Relaxed structures: V3O5

Biaxial strain was applied to V3O5 in the (001) plane. Positive strain is tensile. The atoms and the rest of the lattice relaxed, so that the only stress is the imposed one.

V3O5 (C2/c), spin-polarized, unstable to distortion according to a learned potential, relaxed in PBEsol (VASP):
{"group": "C2/c", "cell": {"a": 9.976, "b": 4.916, "c": 7.023, "beta": 112.24}, "sites": [["O", "4e", 0, 0.307, 0.25], ["O", "8f", 0.0825, 0.1577, 0.9448], ["O", "8f", 0.1926, 0.3495, 0.662], ["V", "4b", 0, 0.5, 0], ["V", "8f", 0.1278, 0.0063, 0.7181]]}

V3O5 (C2/c), -1% biaxial strain in the (001) plane, spin-polarized, relaxed in PBEsol (VASP):
{"group": "C2/c", "cell": {"a": 9.875, "b": 4.867, "c": 7.069, "beta": 111.84}, "sites": [["O", "4e", 0, 0.311, 0.25], ["O", "8f", 0.0839, 0.1569, 0.9441], ["O", "8f", 0.1932, 0.3486, 0.66], ["V", "4b", 0, 0.5, 0], ["V", "8f", 0.1264, 0.0048, 0.7157]]}

V3O5 (C2/c), -2% biaxial strain in the (001) plane, spin-polarized, relaxed in PBEsol (VASP):
{"group": "C2/c", "cell": {"a": 9.774, "b": 4.818, "c": 7.117, "beta": 111.46}, "sites": [["O", "4e", 0, 0.3152, 0.25], ["O", "8f", 0.0853, 0.1563, 0.9435], ["O", "8f", 0.1938, 0.3477, 0.6577], ["V", "4b", 0, 0.5, 0], ["V", "8f", 0.1249, 0.0033, 0.7133]]}

V3O5 (C2/c), -3% biaxial strain in the (001) plane, spin-polarized, relaxed in PBEsol (VASP):
{"group": "C2/c", "cell": {"a": 9.674, "b": 4.769, "c": 7.162, "beta": 111.03}, "sites": [["O", "4e", 0, 0.3196, 0.75], ["O", "8f", 0.0868, 0.1555, 0.443], ["O", "8f", 0.1943, 0.3471, 0.1555], ["V", "4b", 0, 0.5, 0], ["V", "8f", 0.1236, 0.0017, 0.2109]]}

V3O5 (C2/c), -3% biaxial strain in the (001) plane, other dimensions held, spin-polarized, relaxed in PBEsol (VASP):
{"group": "C2/c", "cell": {"a": 9.676, "b": 4.769, "c": 6.993, "beta": 111.63}, "sites": [["O", "4e", 0, 0.318, 0.25], ["O", "8f", 0.0879, 0.1591, 0.9435], ["O", "8f", 0.1947, 0.3458, 0.6541], ["V", "4b", 0, 0.5, 0], ["V", "8f", 0.124, 0.0022, 0.7122]]}
